Relaxed structures: ZrNCl

In ZrNCl, one Cl atom in 8 was replaced by O, Se or Br. All runs used one cell of 24 atoms, in which the atoms and the lattice relaxed.

O substituting for Cl in ZrNCl (R-3m), 1 in 8, spin-polarized, relaxed in PBE+D3(BJ) (VASP):
{"group": "R3m", "cell": {"a": 7.18, "c": 27.444}, "sites": [["Cl", "3a", 0, 0, 0.1133], ["Cl", "9b", 0.0031, 0.5016, 0.1127], ["Cl", "9b", 0.1681, 0.3362, 0.2178], ["N", "3a", 0, 0, 0.2991], ["N", "3a", 0, 0, 0.6993], ["N", "9b", 0.0036, 0.5018, 0.6963], ["N", "9b", 0.0116, 0.5058, 0.3028], ["O", "3a", 0, 0, 0.9145], ["Zr", "3a", 0, 0, 0.3765], ["Zr", "3a", 0, 0, 0.6175], ["Zr", "9b", 0.0006, 0.5003, 0.3813], ["Zr", "9b", 0.0187, 0.5094, 0.6157]]}

Se substituting for Cl in ZrNCl (R-3m), 1 in 8, spin-polarized, relaxed in PBE+D3(BJ) (VASP):
{"group": "R3m", "cell": {"a": 7.204, "c": 27.707}, "sites": [["Cl", "3a", 0, 0, 0.887], ["Cl", "9b", 0.0009, 0.5004, 0.1123], ["Cl", "9b", 0.1671, 0.3341, 0.2208], ["N", "3a", 0, 0, 0.3017], ["N", "3a", 0, 0, 0.6974], ["N", "9b", 0.1673, 0.3345, 0.6353], ["N", "9b", 0.168, 0.3361, 0.0306], ["Se", "3a", 0, 0, 0.1167], ["Zr", "3a", 0, 0, 0.381], ["Zr", "3a", 0, 0, 0.6195], ["Zr", "9b", 0.0003, 0.5001, 0.6189], ["Zr", "9b", 0.1674, 0.3348, 0.7143]]}

Br substituting for Cl in ZrNCl (R-3m), 1 in 8, relaxed in PBE+D3(BJ) (VASP):
{"group": "R3m", "cell": {"a": 7.211, "c": 27.826}, "sites": [["Br", "3a", 0, 0, 0.1178], ["Cl", "3a", 0, 0, 0.8879], ["Cl", "9b", 0.1668, 0.3335, 0.4448], ["Cl", "9b", 0.1672, 0.3343, 0.2214], ["N", "3a", 0, 0, 0.3022], ["N", "3a", 0, 0, 0.6971], ["N", "9b", 0.0004, 0.5002, 0.6973], ["N", "9b", 0.1667, 0.3334, 0.6355], ["Zr", "3a", 0, 0, 0.3801], ["Zr", "3a", 0, 0, 0.6193], ["Zr", "9b", 0.0002, 0.5001, 0.6194], ["Zr", "9b", 0.0009, 0.5004, 0.3801]]}
